Relaxed structures: ScTl2SbTe4

In ScTl2SbTe4, one Sb atom in 4 was replaced by Ge, Hg or Pb. All runs used one cell of 32 atoms, in which the atoms and the lattice relaxed.

ScTl2SbTe4 (P2/m), relaxed in r2SCAN+rVV10+SOC (our DFT code):
{"group": "P2/m", "cell": {"a": 7.548, "b": 4.325, "c": 8.273, "beta": 107.41}, "sites": [["Sb", "1g", 0.5, 0, 0.5], ["Sc", "1f", 0, 0.5, 0.5], ["Te", "2m", 0.2274, 0, 0.7081], ["Te", "2n", 0.251, 0.5, 0.2862], ["Tl", "1a", 0, 0, 0], ["Tl", "1e", 0.5, 0.5, 0]]}

ScTl2SbTe4 (P2/m), relaxed in HSE06 (our DFT code):
{"group": "P2/m", "cell": {"a": 7.57, "b": 4.346, "c": 8.407, "beta": 107.29}, "sites": [["Sb", "1g", 0.5, 0, 0.5], ["Sc", "1f", 0, 0.5, 0.5], ["Te", "2m", 0.2262, 0, 0.7029], ["Te", "2n", 0.2535, 0.5, 0.2924], ["Tl", "1a", 0, 0, 0], ["Tl", "1e", 0.5, 0.5, 0]]}

ScTl2SbTe4 (P2/m), relaxed in LDA (CP2K):
{"group": "P2/m", "cell": {"a": 7.465, "b": 4.276, "c": 8.119, "beta": 107.56}, "sites": [["Sb", "1g", 0.5, 0, 0.5], ["Sc", "1f", 0, 0.5, 0.5], ["Te", "2m", 0.2262, 0, 0.71], ["Te", "2n", 0.248, 0.5, 0.2836], ["Tl", "1a", 0, 0, 0], ["Tl", "1e", 0.5, 0.5, 0]]}

Ge substituting for Sb in ScTl2SbTe4 (P2/m), 1 in 4, relaxed in r2SCAN (our DFT code):
{"group": "C2/m", "cell": {"a": 15.21, "b": 17.342, "c": 9.405, "beta": 122.85}, "sites": [["Ge", "2c", 0, 0, 0.5], ["Sb", "2d", 0, 0.5, 0.5], ["Sb", "4h", 0, 0.2473, 0.5], ["Sc", "8j", 0.2492, 0.1239, 0.5017], ["Te", "4i", 0.2353, 0, 0.7027], ["Te", "4i", 0.2394, 0.5, 0.7059], ["Te", "8j", 0.0185, 0.122, 0.2917], ["Te", "8j", 0.0191, 0.3746, 0.2879], ["Te", "8j", 0.2393, 0.2504, 0.7051], ["Tl", "2a", 0, 0, 0], ["Tl", "2b", 0, 0.5, 0], ["Tl", "4g", 0, 0.2457, 0], ["Tl", "8j", 0.2493, 0.1244, 0.9949]]}

Ge substituting for Sb in ScTl2SbTe4 (P2/m), 1 in 4, relaxed in PBEsol (our DFT code):
{"group": "C2/m", "cell": {"a": 14.994, "b": 17.074, "c": 9.218, "beta": 123.1}, "sites": [["Ge", "2c", 0, 0, 0.5], ["Sb", "2d", 0, 0.5, 0.5], ["Sb", "4h", 0, 0.2477, 0.5], ["Sc", "8j", 0.249, 0.1239, 0.5016], ["Te", "4i", 0.2359, 0, 0.7061], ["Te", "4i", 0.241, 0.5, 0.71], ["Te", "8j", 0.0172, 0.1214, 0.2882], ["Te", "8j", 0.018, 0.3744, 0.2835], ["Te", "8j", 0.241, 0.2506, 0.7091], ["Tl", "2a", 0, 0, 0], ["Tl", "2b", 0, 0.5, 0], ["Tl", "4g", 0, 0.2451, 0], ["Tl", "8j", 0.2495, 0.1246, 0.9959]]}

Ge substituting for Sb in ScTl2SbTe4 (P2/m), 1 in 4, relaxed in HSE06 (our DFT code):
{"group": "C2/m", "cell": {"a": 15.131, "b": 17.329, "c": 9.382, "beta": 122.64}, "sites": [["Ge", "2c", 0, 0, 0.5], ["Sb", "2d", 0, 0.5, 0.5], ["Sb", "4h", 0, 0.2472, 0.5], ["Sc", "8j", 0.2493, 0.1241, 0.5015], ["Te", "4i", 0.235, 0, 0.7015], ["Te", "4i", 0.2388, 0.5, 0.7045], ["Te", "8j", 0.0189, 0.1223, 0.2935], ["Te", "8j", 0.0195, 0.3747, 0.2902], ["Te", "8j", 0.2388, 0.2504, 0.7036], ["Tl", "2a", 0, 0, 0], ["Tl", "2b", 0, 0.5, 0], ["Tl", "4g", 0, 0.2461, 0], ["Tl", "8j", 0.2493, 0.1244, 0.9948]]}

Ge substituting for Sb in ScTl2SbTe4 (P2/m), 1 in 4, relaxed in LDA (CP2K):
{"group": "C2/m", "cell": {"a": 14.929, "b": 17.0, "c": 9.145, "beta": 123.24}, "sites": [["Ge", "2c", 0, 0, 0.5], ["Sb", "2d", 0, 0.5, 0.5], ["Sb", "4h", 0, 0.248, 0.5], ["Sc", "8j", 0.249, 0.1239, 0.5017], ["Te", "4i", 0.2367, 0, 0.707], ["Te", "4i", 0.2421, 0.5, 0.711], ["Te", "8j", 0.0172, 0.1213, 0.2867], ["Te", "8j", 0.0181, 0.3744, 0.2813], ["Te", "8j", 0.2422, 0.2506, 0.7103], ["Tl", "2a", 0, 0, 0], ["Tl", "2b", 0, 0.5, 0], ["Tl", "4g", 0, 0.2449, 0], ["Tl", "8j", 0.2495, 0.1246, 0.9961]]}

Hg substituting for Sb in ScTl2SbTe4 (P2/m), 1 in 4, relaxed in r2SCAN (our DFT code):
{"group": "C2/m", "cell": {"a": 15.288, "b": 17.342, "c": 9.428, "beta": 123.09}, "sites": [["Hg", "2c", 0, 0, 0.5], ["Sb", "2d", 0, 0.5, 0.5], ["Sb", "4h", 0, 0.2481, 0.5], ["Sc", "8j", 0.2485, 0.3754, 0.4972], ["Te", "4i", 0.2389, 0.5, 0.7048], ["Te", "4i", 0.2451, 0, 0.7113], ["Te", "8j", 0.017, 0.3743, 0.2865], ["Te", "8j", 0.0203, 0.1235, 0.2911], ["Te", "8j", 0.2392, 0.2505, 0.7053], ["Tl", "2a", 0, 0, 0], ["Tl", "2b", 0, 0.5, 0], ["Tl", "4g", 0, 0.2463, 0], ["Tl", "8j", 0.248, 0.124, 0.995]]}

Hg substituting for Sb in ScTl2SbTe4 (P2/m), 1 in 4, relaxed in PBEsol (our DFT code):
{"group": "C2/m", "cell": {"a": 15.094, "b": 17.056, "c": 9.245, "beta": 123.45}, "sites": [["Hg", "2c", 0, 0, 0.5], ["Sb", "2d", 0, 0.5, 0.5], ["Sb", "4h", 0, 0.2481, 0.5], ["Sc", "8j", 0.2485, 0.3755, 0.4975], ["Te", "4i", 0.2408, 0.5, 0.7099], ["Te", "4i", 0.246, 0, 0.7133], ["Te", "8j", 0.0162, 0.374, 0.2823], ["Te", "8j", 0.019, 0.1226, 0.2875], ["Te", "8j", 0.2409, 0.2505, 0.7097], ["Tl", "2a", 0, 0, 0], ["Tl", "2b", 0, 0.5, 0], ["Tl", "4g", 0, 0.2455, 0], ["Tl", "8j", 0.2484, 0.124, 0.9952]]}

Hg substituting for Sb in ScTl2SbTe4 (P2/m), 1 in 4, relaxed in HSE06 (our DFT code):
{"group": "C2/m", "cell": {"a": 15.224, "b": 17.276, "c": 9.435, "beta": 122.93}, "sites": [["Hg", "2c", 0, 0, 0.5], ["Sb", "2d", 0, 0.5, 0.5], ["Sb", "4h", 0, 0.2478, 0.5], ["Sc", "8j", 0.2483, 0.3753, 0.4974], ["Te", "4i", 0.2381, 0.5, 0.7033], ["Te", "4i", 0.2443, 0, 0.7093], ["Te", "8j", 0.0174, 0.3743, 0.2885], ["Te", "8j", 0.0208, 0.1237, 0.2931], ["Te", "8j", 0.2385, 0.2503, 0.7038], ["Tl", "2a", 0, 0, 0], ["Tl", "2b", 0, 0.5, 0], ["Tl", "4g", 0, 0.2462, 0], ["Tl", "8j", 0.2483, 0.1241, 0.9952]]}

Hg substituting for Sb in ScTl2SbTe4 (P2/m), 1 in 4, relaxed in LDA (CP2K):
{"group": "C2/m", "cell": {"a": 15.017, "b": 16.988, "c": 9.168, "beta": 123.63}, "sites": [["Hg", "2c", 0, 0, 0.5], ["Sb", "2d", 0, 0.5, 0.5], ["Sb", "4h", 0, 0.2483, 0.5], ["Sc", "8j", 0.2488, 0.3755, 0.4977], ["Te", "4i", 0.242, 0.5, 0.7109], ["Te", "4i", 0.2453, 0, 0.7136], ["Te", "8j", 0.0162, 0.3742, 0.2799], ["Te", "8j", 0.0185, 0.1225, 0.2854], ["Te", "8j", 0.2422, 0.2505, 0.7109], ["Tl", "2a", 0, 0, 0], ["Tl", "2b", 0, 0.5, 0], ["Tl", "4g", 0, 0.245, 0], ["Tl", "8j", 0.2486, 0.1242, 0.9959]]}

Pb substituting for Sb in ScTl2SbTe4 (P2/m), 1 in 4, relaxed in r2SCAN (our DFT code):
{"group": "C2/m", "cell": {"a": 15.357, "b": 17.465, "c": 9.447, "beta": 123.15}, "sites": [["Pb", "2c", 0, 0, 0.5], ["Sb", "2d", 0, 0.5, 0.5], ["Sb", "4h", 0, 0.2495, 0.5], ["Sc", "8j", 0.2495, 0.1248, 0.4995], ["Te", "4i", 0.239, 0.5, 0.7056], ["Te", "4i", 0.2476, 0, 0.7088], ["Te", "8j", 0.0188, 0.3754, 0.2907], ["Te", "8j", 0.0207, 0.1298, 0.2813], ["Te", "8j", 0.2383, 0.2496, 0.7046], ["Tl", "2a", 0, 0, 0], ["Tl", "2b", 0, 0.5, 0], ["Tl", "4g", 0, 0.2531, 0], ["Tl", "8j", 0.2482, 0.1243, 0.9952]]}

Pb substituting for Sb in ScTl2SbTe4 (P2/m), 1 in 4, relaxed in PBEsol (our DFT code):
{"group": "C2/m", "cell": {"a": 15.142, "b": 17.198, "c": 9.256, "beta": 123.41}, "sites": [["Pb", "2c", 0, 0, 0.5], ["Sb", "2d", 0, 0.5, 0.5], ["Sb", "4h", 0, 0.2493, 0.5], ["Sc", "8j", 0.2491, 0.1247, 0.4995], ["Te", "4i", 0.2406, 0.5, 0.7095], ["Te", "4i", 0.2488, 0, 0.7129], ["Te", "8j", 0.018, 0.3754, 0.2864], ["Te", "8j", 0.0192, 0.1295, 0.2772], ["Te", "8j", 0.2401, 0.2498, 0.7088], ["Tl", "2a", 0, 0, 0], ["Tl", "2b", 0, 0.5, 0], ["Tl", "4g", 0, 0.2533, 0], ["Tl", "8j", 0.249, 0.1243, 0.9966]]}

Pb substituting for Sb in ScTl2SbTe4 (P2/m), 1 in 4, relaxed in r2SCAN+rVV10+SOC (our DFT code):
{"group": "C2/m", "cell": {"a": 15.27, "b": 17.265, "c": 9.345, "beta": 123.46}, "sites": [["Pb", "2c", 0, 0, 0.5], ["Sb", "2d", 0, 0.5, 0.5], ["Sb", "4h", 0, 0.2496, 0.5], ["Sc", "8j", 0.2495, 0.1248, 0.4997], ["Te", "4i", 0.2403, 0.5, 0.7092], ["Te", "4i", 0.2482, 0, 0.7124], ["Te", "8j", 0.017, 0.3755, 0.2854], ["Te", "8j", 0.0189, 0.1293, 0.2769], ["Te", "8j", 0.2397, 0.2497, 0.7086], ["Tl", "2a", 0, 0, 0], ["Tl", "2b", 0, 0.5, 0], ["Tl", "4g", 0, 0.2531, 0], ["Tl", "8j", 0.2483, 0.1242, 0.9955]]}

Pb substituting for Sb in ScTl2SbTe4 (P2/m), 1 in 4, relaxed in HSE06 (our DFT code):
{"group": "C2/m", "cell": {"a": 15.305, "b": 17.405, "c": 9.438, "beta": 123.01}, "sites": [["Pb", "2c", 0, 0, 0.5], ["Sb", "2d", 0, 0.5, 0.5], ["Sb", "4h", 0, 0.2497, 0.5], ["Sc", "8j", 0.2497, 0.1248, 0.4995], ["Te", "4i", 0.2383, 0.5, 0.7039], ["Te", "4i", 0.2475, 0, 0.7077], ["Te", "8j", 0.0191, 0.3755, 0.2923], ["Te", "8j", 0.0211, 0.1303, 0.2828], ["Te", "8j", 0.2377, 0.2496, 0.7031], ["Tl", "2a", 0, 0, 0], ["Tl", "2b", 0, 0.5, 0], ["Tl", "4g", 0, 0.2531, 0], ["Tl", "8j", 0.248, 0.1244, 0.995]]}

Pb substituting for Sb in ScTl2SbTe4 (P2/m), 1 in 4, relaxed in LDA (CP2K):
{"group": "C2/m", "cell": {"a": 15.057, "b": 17.108, "c": 9.17, "beta": 123.53}, "sites": [["Pb", "2c", 0, 0, 0.5], ["Sb", "2d", 0, 0.5, 0.5], ["Sb", "4h", 0, 0.2492, 0.5], ["Sc", "8j", 0.2491, 0.1246, 0.4998], ["Te", "4i", 0.2419, 0.5, 0.711], ["Te", "4i", 0.2477, 0, 0.713], ["Te", "8j", 0.018, 0.3753, 0.2838], ["Te", "8j", 0.0188, 0.128, 0.2767], ["Te", "8j", 0.2414, 0.2499, 0.7102], ["Tl", "2a", 0, 0, 0], ["Tl", "2b", 0, 0.5, 0], ["Tl", "4g", 0, 0.252, 0], ["Tl", "8j", 0.2493, 0.1244, 0.9969]]}
